Crystal record: SnPb3F8 (Pm-3m)

This crystal was built from PbF2 (Fm-3m) by replacing 25% of the Pb by Sn in an ordered pattern.

How was it computed?
PBEsol: plane-wave DFT (VASP), gave the structure
PET-MAD-S 1.6: machine-learned potential, relaxed for itself

Computing times, on virtual CPUs of a shared server
Method | k-points | One run
PBEsol (VASP) | 4×4×4 | 2.4 min on 1 CPU
PET-MAD-S 1.6 | n/a | under 1 s on 1 CPU
One run is the wall time to compute the 12-atom cell from scratch, at fixed geometry with those k-points, plus any analysis of its bands, orbitals and charges, which differs between methods.

A machine-learned potential finds that this structure, once disturbed, distorts and gains at least 6 meV per atom. Spin-orbit coupling is left out of the properties listed below, though the crystal holds Pb.

What does the calculation predict?
Band gap (eV): PBEsol gives 3.46
Formation energy (eV/atom): PBEsol gives −2.321, PET-MAD-S 1.6 gives −2.524
Volume per atom (Å³): PBEsol gives 16.84, PET-MAD-S 1.6 gives 17.09
Bulk modulus (GPa): PBEsol gives 78, PET-MAD-S 1.6 gives 75

In PBEsol the gap is indirect; the valence edge is mainly F p and Sn s; the conduction edge is mainly Pb p and Sn p.

What has been measured?
The measured lattice constant a is 5.91 Å (quoted by Sorokin, 2019; on samples of about this composition whose sites are disordered), while PBEsol gives 5.868 Å for the parent's cell size.

What is known of its stability?
At 0 K, PBEsol finds it unstable, with imaginary vibration at the zone centre (down to 47i cm⁻¹).

Where are the atoms?
The crystal is cubic (Pm-3m). Its primitive cell in extended XYZ format, in Å:
12
Lattice="0 0 5.8681 5.8681 0 0 0 5.8681 0" pbc="T T T"
F 4.415 4.415 4.415
F 1.453 1.453 4.415
F 4.415 1.453 1.453
F 1.453 4.415 1.453
F 1.453 1.453 1.453
F 4.415 4.415 1.453
F 1.453 4.415 4.415
F 4.415 1.453 4.415
Sn 0 0 0
Pb 2.934 2.934 0
Pb 0 2.934 2.934
Pb 2.934 0 2.934